Computed properties of Ni9Sn2Sb (I4/mmm)

The starting structure is that of Ni3Sn (Fm-3m), with 1/3 of the Sn replaced by Sb in one ordered arrangement.

Method
PBE: plane-wave DFT (VASP), gave the structure
SevenNet-l3i5: machine-learned potential, relaxed for itself
r2SCAN: meta-GGA DFT (VASP), relaxed for itself

Computing times, on virtual CPUs of a shared server
Method | k-points | One run
PBE (VASP) | 9×9×9 | 3.3 min on 4 CPUs
r2SCAN (VASP) | 9×9×9 | 3.8 min on 16 CPUs
SevenNet-l3i5 | n/a | 1.1 s on 1 CPU
One run is the wall time to compute the 12-atom cell from scratch, at fixed geometry with those k-points, plus any analysis of its bands, orbitals and charges, which differs between methods.

The density of states is a broadened average over interpolated bands, and can be 20% or more from the value at the Fermi level itself. The properties listed below are for a state with no moment on Ni. The k-mesh alone can make changes of about 3% in the density of states, so its trend here is hardly resolved. A review of the runs doubts the density of states, as the average over energy may be far from the value at the Fermi level itself, and can even change the other way.

Properties
Method | Formation energy (eV/atom) | Volume per atom (Å³) | Bulk modulus (GPa) | Density of states within 0.4 eV of E_F (states/eV per atom)
PBE | −0.159 | 13.02 | n/a | 0.86
SevenNet-l3i5 | −0.193 | 12.96 | 172 | n/a
r2SCAN | n/a | 12.59 | n/a | 0.78

It has no band gap in PBE, and the states at the Fermi level are mainly Ni d.

Stability
At 0 K, SevenNet-l3i5 finds no imaginary vibration in a supercell of 48 atoms.

Structure
data_Ni9Sn2Sb
_symmetry_space_group_name_H-M 'I4/mmm'
_symmetry_Int_Tables_number 139
_cell_length_a 3.797
_cell_length_b 3.797
_cell_length_c 21.675
_cell_angle_alpha 90
_cell_angle_beta 90
_cell_angle_gamma 90
loop_
_atom_site_label
_atom_site_fract_x
_atom_site_fract_y
_atom_site_fract_z
Ni1 0 0 0.5
Ni2 0 0.5 0.0828
Ni3 0 0 0.1674
Ni4 0 0.5 0.25
Sn1 0 0 0.3336
Sb1 0 0 0